Computed properties of Li2TiMoO6 (Pmm2)

Li2TiMoO6 was derived from Li2TiWO6 (Pmm2; itself made from KNbO3 by substitution) by replacing W by Mo.

VASP relaxed the cell in PBE, with PBE PAW potentials (Li_sv, O, Ti_sv, Mo_sv), a 520 eV cutoff, Gaussian smearing of 0.1 eV. That geometry also served for the hybrid HSE06 (VASP). A copy was also relaxed with the machine-learned potential CHGNet 0.3.0.

Computing times, on virtual CPUs of a shared server
Method | k-points | One run
PBE (VASP) | 8×4×7 | 3 min on 2 CPUs
r2SCAN (VASP) | 8×4×7 | 6.9 min on 2 CPUs
HSE06 (VASP) | 4×2×4 | 11 min on 8 CPUs
CHGNet 0.3.0 | n/a | under 1 s on 1 CPU
One run is the wall time to compute the 10-atom cell from scratch, at fixed geometry with those k-points, plus any analysis of its bands, orbitals and charges, which differs between methods.

A machine-learned potential finds that this structure, once disturbed, distorts and gains at least 51 meV per atom.

data_Li2TiMoO6
_symmetry_space_group_name_H-M 'Pmm2'
_symmetry_Int_Tables_number 25
_cell_length_a 3.742
_cell_length_b 7.519
_cell_length_c 4.488
_cell_angle_alpha 90
_cell_angle_beta 90
_cell_angle_gamma 90
loop_
_atom_site_label
_atom_site_fract_x
_atom_site_fract_y
_atom_site_fract_z
Li1 0.5 0.3001 0.3198
O1 0 0.2412 0.0985
O2 0.5 0 0.0941
O3 0 0 0.6122
O4 0.5 0.5 0.0625
O5 0 0.5 0.5744
Ti1 0 0.5 0.956
Mo1 0 0 0.9946

Band gap (eV): PBE gives 1.22, HSE06 gives 2.41
Formation energy (eV/atom): PBE gives −2.315
Volume per atom (Å³): PBE gives 12.63, CHGNet 0.3.0 gives 12.29
Bulk modulus (GPa): CHGNet 0.3.0 gives 80

In PBE the gap is indirect; the valence edge is mainly O p; the conduction edge is mainly Mo d and Ti d.

At 0 K, CHGNet 0.3.0 finds it unstable, with imaginary vibration in a supercell of 40 atoms (down to 68i cm⁻¹).